LiBaScAs2 (I-4m2)

LiBaScAs2 was derived from LiBaScP2 (I-4m2) by replacing P by As.

How was it computed?
VASP relaxed the cell in r2SCAN, with PBE PAW potentials (Li_sv, Sc_sv, As, Ba_sv_GW), a 520 eV cutoff, Gaussian smearing of 0.02 eV. A copy was also relaxed with the hybrid HSE06 (VASP).

Computing times, on virtual CPUs of a shared Intel Xeon server
Method | k-points | One run
r2SCAN (VASP) | 7×7×7 | not given
MS2 (GPAW) | 7×7×7 | 5.3 min on 2 CPUs
TASK (VASP) | 7×7×7 | not given
HSE06 (VASP) | 4×4×4 | not given
r2SCAN0 (VASP) | 4×4×4 | not given
One run is the wall time to compute the 5-atom cell from scratch, at fixed geometry with those k-points, plus any analysis of its bands, orbitals and charges, which differs between methods. Semilocal runs correct the energies, forces and stresses of HSE06 (VASP) and r2SCAN0 (VASP) for a coarse k-mesh, and a single run's time leaves them out.

A mobility here is the drift mobility that phonons alone allow, with no impurities, defects or alloy disorder; a Hall mobility can be 0.6 to 2 times that. It is from the Boltzmann equation at the r2SCAN geometry, with bands fitted to a separate HSE06 run and spin–orbit coupling added. The phonons and couplings are PBEsol's, as the program for them takes no meta-GGA. The phonons are adjusted to match the speeds of sound and zone-centre vibrations of r2SCAN (VASP), and PBEsol's permittivity is lowered by a rule tuned to measured ones. In tests with r2SCAN the mobility was 0.7 to 1.2 times the highest measured one for the purest crystals (Si, Ge, GaAs and InP). Across 33 crystals this ratio was typically 1.3, as it was with PBEsol, and between 0.8 and 5 in four cases out of five. A change of under about 10% can be numerical. The HSE06 k-mesh is coarse, which can put its gap about 0.05 eV off.

Where are the atoms?
{"space_group": "I-4m2 (No. 119)", "abc_angstrom": [4.321, 4.321, 13.608], "angles": [90, 90, 90], "sites": [["Li", "2a", 0, 0, 0], ["As", "4f", 0.5, 0, 0.1104], ["Sc", "2b", 0, 0, 0.5], ["Ba", "2c", 0, 0.5, 0.25]]}

What does the calculation predict?
Method | Band gap (eV) | Formation energy (eV/atom) | Volume per atom (Å³) | Electron mobility at 300 K (mean over directions), in cm²/(V s)
r2SCAN | 0.96 | −1.329 | 25.41 | 74.0
HSE06 | 1.20 | −1.289 | 25.23 | n/a

In r2SCAN the gap is indirect; the valence edge is mainly As p and Sc d; the conduction edge is mainly Sc d. r2SCAN0 typically makes a semiconductor's gap 0.7 eV too wide. The hybrid r2SCAN0 in the program VASP disagrees on the band gap, giving 2.06 eV. Local-orbital LDA in the program SIESTA disagrees on the band gap, giving 0.46 eV.

What is known of its stability?
At 0 K, r2SCAN finds no imaginary vibration at the zone centre.